Relaxed structures: VSnSe2S2

In VSnSe2S2, every Sn atom was replaced by Nb, Hf or W. Each began in the structure of VSnSe2S2, and the atoms and the lattice relaxed within its symmetry.

VSnSe2S2 (P3m1), spin-polarized, unstable to distortion according to a learned potential, relaxed in rev-vdW-DF2 (VASP):
{"group": "P3m1", "cell": {"a": 3.577, "c": 11.802}, "sites": [["S", "1b", "1/3", "2/3", 0.8587], ["S", "1c", "2/3", "1/3", 0.6196], ["Se", "1b", "1/3", "2/3", 0.3858], ["Se", "1c", "2/3", "1/3", 0.1316], ["Sn", "1a", 0, 0, 0.9881], ["V", "1a", 0, 0, 0.5162]]}

VNbSe2S2 (P3m1), spin-polarized, relaxed in rev-vdW-DF2 (VASP):
{"group": "P3m1", "cell": {"a": 3.341, "c": 12.029}, "sites": [["Nb", "1a", 0, 0, 0.9849], ["S", "1b", "1/3", "2/3", 0.8571], ["S", "1c", "2/3", "1/3", 0.629], ["Se", "1b", "1/3", "2/3", 0.3826], ["Se", "1c", "2/3", "1/3", 0.13], ["V", "1a", 0, 0, 0.5164]]}

VWSe2S2 (P3m1), unstable to distortion according to a learned potential, relaxed in rev-vdW-DF2 (VASP):
{"group": "P3m1", "cell": {"a": 3.248, "c": 12.274}, "sites": [["S", "1b", "1/3", "2/3", 0.858], ["S", "1c", "2/3", "1/3", 0.6314], ["Se", "1b", "1/3", "2/3", 0.3843], ["Se", "1c", "2/3", "1/3", 0.126], ["V", "1a", 0, 0, 0.5174], ["W", "1a", 0, 0, 0.9829]]}
